Crystal record: AgCuSc2O4 (P-6m2)

AgCuSc2O4 was derived from AgCuAl2O4 (P-6m2; itself made from CuAlO2 by substitution) by replacing Al by Sc.

How was it computed?
PBEsol: plane-wave DFT (Quantum ESPRESSO), gave the structure
MACE-MPA-0: machine-learned potential, relaxed for itself
SCAN: meta-GGA DFT (VASP), at the PBEsol geometry
LDA: plane-wave DFT (VASP), relaxed for itself

Computing times, on virtual CPUs of a shared server
Method | k-points | One run
PBEsol (Quantum ESPRESSO) | 14×14×3 | 3.8 min on 4 CPUs
LDA (VASP) | 14×14×3 | not given
SCAN (VASP) | 14×14×3 | not given
MACE-MPA-0 | n/a | under 1 s on 1 CPU
One run is the wall time to compute the 8-atom cell from scratch, at fixed geometry with those k-points, plus any analysis of its bands, orbitals and charges, which differs between methods.

What does the calculation predict?
Property | PBEsol | MACE-MPA-0 | SCAN | LDA
Band gap (eV) | 1.91 | n/a | 2.15 | 2.18
Formation energy (eV/atom) | −2.383 | −2.461 | n/a | −2.632
Volume per atom (Å³) | 13.02 | 13.69 | n/a | 12.69
Bulk modulus (GPa) | n/a | 124 | n/a | n/a
Harmonic-mean electron mass (m_e) | 0.813 | n/a | 0.866 | n/a

In PBEsol the gap is indirect; the valence edge is mainly Cu d.

What is known of its stability?
At 0 K, MACE-MPA-0 finds no imaginary vibration in a supercell of 32 atoms.

Where are the atoms?
The crystal is hexagonal, P-6m2 (No. 187), with a = 3.193 Å, c = 11.799 Å. Its sites are O 2h (1/3, 2/3, 0.1743), 2i (2/3, 1/3, 0.3462); Sc 2g (0, 0, 0.2602); Cu 1f (2/3, 1/3, 1/2); Ag 1c (1/3, 2/3, 0). Sc has 6 O at 2.10 Å.